Relaxed structures: MgScGaO4

Films of MgScGaO4 with (11-20) faces were cut to different thicknesses. Each has the bulk's composition, and bare surfaces. The in-plane lattice was held at the bulk's, and all atoms relaxed.

The (11-20) surface of MgScGaO4 (R3m), 4.9 Å film, relaxed in r2SCAN (VASP):
21
Lattice="8.5657 -0.0025 0 -1.2733 5.5803 0 0 0 16.2994" pbc="T T F"
O 0.856 1.295 6.445
O 4.506 1.913 6.404
O 2.463 3.654 6.487
Mg 4.641 3.865 6.545
Ga 2.646 1.781 6.59
O 6.605 4.208 6.596
Sc -0.521 2.811 6.664
O 2.917 0.688 8.15
Mg 5.217 1.21 8.15
O 7.242 1.652 8.15
O 0.232 3.927 8.15
Ga 2.202 4.47 8.15
O 4.165 4.876 8.15
Sc 7.282 5.483 8.15
Sc -0.521 2.811 9.635
Ga 2.646 1.781 9.71
O 6.605 4.208 9.704
O 2.463 3.654 9.813
Mg 4.641 3.865 9.754
O 0.856 1.295 9.855
O 4.506 1.913 9.895

The (11-20) surface of MgScGaO4 (R3m), 6.6 Å film, relaxed in r2SCAN (VASP):
28
Lattice="8.5657 -0.0025 0 -1.2733 5.5803 0 0 0 17.9491" pbc="T T F"
O 4.479 1.9 6.345
O 0.882 1.241 6.505
O 2.399 3.623 6.461
Ga 2.655 1.765 6.632
Mg 4.629 3.84 6.564
O 6.584 4.186 6.596
Sc -0.473 2.849 6.776
Sc 7.28 5.548 7.974
Mg 5.263 1.209 8.056
O 7.235 1.643 8.102
Ga 2.137 4.455 8.094
O 3.033 0.724 8.223
O 0.201 4.009 8.217
O 4.106 4.845 8.166
O 0.837 1.219 9.732
O 2.396 3.514 9.726
O 4.743 2.054 9.783
O 6.598 4.433 9.847
Ga 2.774 1.665 9.855
Mg 4.627 4 9.893
Sc 7.917 2.758 9.975
Sc 0.164 0.059 11.173
Ga 2.018 4.555 11.317
Mg 5.265 1.05 11.385
O 7.221 1.396 11.353
O 0.245 4.031 11.444
O 3.035 0.833 11.489
O 3.843 4.69 11.604

The (11-20) surface of MgScGaO4 (R3m), 8.2 Å film, relaxed in r2SCAN (VASP):
35
Lattice="8.5657 -0.0025 0 -1.2733 5.5803 0 0 0 19.5988" pbc="T T F"
O 4.404 2.013 6.349
O 0.898 1.114 6.495
O 1.926 3.529 6.513
Ga 2.608 1.766 6.612
Mg 4.9 3.847 6.555
O 6.768 4.174 6.591
Sc -0.241 2.906 6.759
Mg 5.246 1.199 8.032
O 7.24 1.649 8.038
O 4.037 4.795 8.003
Ga 2.099 4.435 8.133
Sc -1.237 5.572 8.098
O 3.058 0.725 8.207
O 0.199 4.001 8.383
O 0.795 1.248 9.799
Ga 2.685 1.636 9.799
O 4.798 2.037 9.799
Sc 7.747 2.764 9.799
O 2.536 3.542 9.799
Mg 4.61 4.012 9.799
O 6.509 4.507 9.799
O 0.199 4.001 11.215
O 3.058 0.725 11.392
Ga 2.099 4.435 11.466
Sc -1.237 5.572 11.501
Mg 5.246 1.199 11.567
O 7.24 1.649 11.561
O 4.037 4.795 11.596
Sc -0.241 2.906 12.839
Ga 2.608 1.766 12.987
Mg 4.9 3.847 13.043
O 6.768 4.174 13.008
O 0.898 1.114 13.104
O 1.926 3.529 13.086
O 4.404 2.013 13.25
